Computed properties of NaLiTa2O6 (R3)

NaLiTa2O6 was built from NaLiNb2O6 (R3; itself made from LiNbO3 by substitution) by replacing Nb by Ta.

How was it computed?
We optimised the atoms and lattice with plane-wave PBE in VASP, keeping the symmetry. We then ran the hybrid HSE06@PBE (GPAW) on the result. For comparison we relaxed it with the machine-learned potential MACE-MPA-0+D3(BJ).

Computing times, on virtual CPUs of a shared server
Method | k-points | One run
PBE (VASP) | 5×5×5 | not given
HSE06@PBE (GPAW) | 3×3×3 | 2.4 min on 2 CPUs
MACE-MPA-0+D3(BJ) | n/a | under 1 s on 1 CPU
One run is the wall time to compute the 10-atom cell from scratch, at fixed geometry with those k-points, plus any analysis of its bands, orbitals and charges, which differs between methods.

In PBE, the valence edge lies off the points of symmetry and was only roughly located, which at times puts the hole mass 10% or more off.

What does the calculation predict?
Property | Method and value
Band gap (eV) | PBE gives 3.35, HSE06@PBE gives 5.17
Formation energy (eV/atom) | PBE gives −2.679, MACE-MPA-0+D3(BJ) gives −2.872
Volume per atom (Å³) | PBE gives 11.69, MACE-MPA-0+D3(BJ) gives 11.40
Bulk modulus (GPa) | MACE-MPA-0+D3(BJ) gives 124
Harmonic-mean electron mass (m_e) | PBE gives 0.904
Harmonic-mean hole mass (m_e) | PBE gives 2.51

In PBE the gap is nearly direct; the valence edge is mainly O p; the conduction edge is mainly Ta d.

What is known of its stability?
At 0 K, MACE-MPA-0+D3(BJ) finds no imaginary vibration in a supercell of 80 atoms.

Where are the atoms?
Trigonal, R3 (No. 146, hexagonal axes), with a = 5.398 Å, c = 13.894 Å
Li 3a (0, 0, 0.2852)
O 9b (0.0962, 0.3430, 0.0665), 9b (0.6028, 0.0031, 0.2357)
Na 3a (0, 0, 0.7588)
Ta 3a (0, 0, 0.9949), 3a (0, 0, 0.4982)

Na has 6 O at 2.32 to 2.58 Å; Li has 6 O at 2.23 to 2.26 Å; Ta has 6 O at 1.93 to 2.08 Å.